CaHfPb2O6 (F-43m)

This crystal was derived from CaZrPb2O6 (F-43m; itself made from SrCaZrSnO6 by substitution) by replacing Zr by Hf.

The geometry is from HSE06 (VASP, 520 eV cutoff) under symmetry constraints. Single-point runs followed with the hybrid HSEsol+SOC (our DFT code). Values from r2SCAN (VASP) follow a separate relaxation.

Computing times, on virtual CPUs of a shared AMD EPYC server
Method | k-points | One run
HSE06 (VASP) | 2×2×2 | not given
r2SCAN (VASP) | 5×5×5 | not given
SCAN (VASP) | 5×5×5 | not given
HSEsol+SOC (our DFT code) | 3×3×3 | 2.5 min on 2 CPUs
HSE06+BSE (VASP) | 5×5×5 | not given
One run is the wall time to compute the 10-atom cell from scratch, at fixed geometry with those k-points, plus any analysis of its bands, orbitals and charges, which differs between methods. Semilocal runs correct the energies, forces and stresses of HSE06 (VASP) for a coarse k-mesh, and a single run's time leaves them out. The time of a method with +BSE in its name includes its semilocal bands and screening, but not the run whose gap it borrows.

A machine-learned potential finds that this structure, once disturbed, distorts and gains at least 140 meV per atom. Optical values are for the mean permittivity over polarisations, from direct transitions, broadened by 0.1 eV or more, and lack excitons, local fields and phonons. They have a k-mesh of their own (10×10×10), which can leave them a few per cent off. For HSEsol+SOC they come from the transitions of r2SCAN, all moved by the difference between the direct gaps, which can jump by a few tenths of an eV where that gap changes its k-point or its bands. For HSE06 they come from its own bands, often on a coarser mesh. The onset of absorption is not the band gap. In tests on known crystals, it was typically 23% too low in PBEsol and 8% too low in r2SCAN, but 9% too high with the hybrid HSE06. In tests on transparent crystals, the index at 589 nm was typically 11% too high in PBEsol and 6% too high in r2SCAN, and 3 or 4% off with the hybrid HSE06. HSEsol is HSE06's screened hybrid on PBEsol in place of PBE. The HSE06 k-mesh is coarse, which can put its gap about 0.1 eV off.

The crystal is cubic (F-43m). Its primitive cell in JSON:
{"lattice_angstrom": [[0.0, 4.1405, 4.1405], [4.1405, 0.0, 4.1405], [4.1405, 4.1405, 0.0]], "species": ["O", "O", "O", "O", "O", "O", "Ca", "Hf", "Pb", "Pb"], "fractional": [[0.7458, 0.2542, 0.2542], [0.2542, 0.7458, 0.7458], [0.2542, 0.2542, 0.7458], [0.7458, 0.7458, 0.2542], [0.7458, 0.2542, 0.7458], [0.2542, 0.7458, 0.2542], [0.75, 0.75, 0.75], [0.5, 0.5, 0.5], [0.25, 0.25, 0.25], [0.0, 0.0, 0.0]]}

At 0 K, the machine-learned potential SevenNet-l3i5 finds it unstable, with imaginary vibration at the zone centre (down to 209i cm⁻¹).

Property | HSE06 | r2SCAN | HSEsol+SOC
Band gap (eV) | 4.26 | 3.17 | 3.88
Formation energy (eV/atom) | −2.081 | −2.269 | n/a
Volume per atom (Å³) | 14.20 | 14.32 | n/a
Onset of strong absorption (10 per μm), in eV | 5.02 | 4.05 | 4.73
Reflectance at 589 nm (%) | 13.4 | 16.5 | 14.8

In HSE06 the gap is nearly direct; the valence edge is mainly O p. Excitons were added by the Bethe-Salpeter equation (HSE06+BSE, in VASP), on r2SCAN bands moved rigidly to the gap of HSE06. The equation's k-mesh and limited bands can put its refractive index 5% off, or 10% near the absorption edge. HSE06's gap is often 1 to 3 eV too narrow in a wide-gap crystal, and about 1 eV in a thin film, which puts the excitons too low by as much, and an index up to 15% too high. In HSE06+BSE, the mean refractive index at 589 nm is 2.37.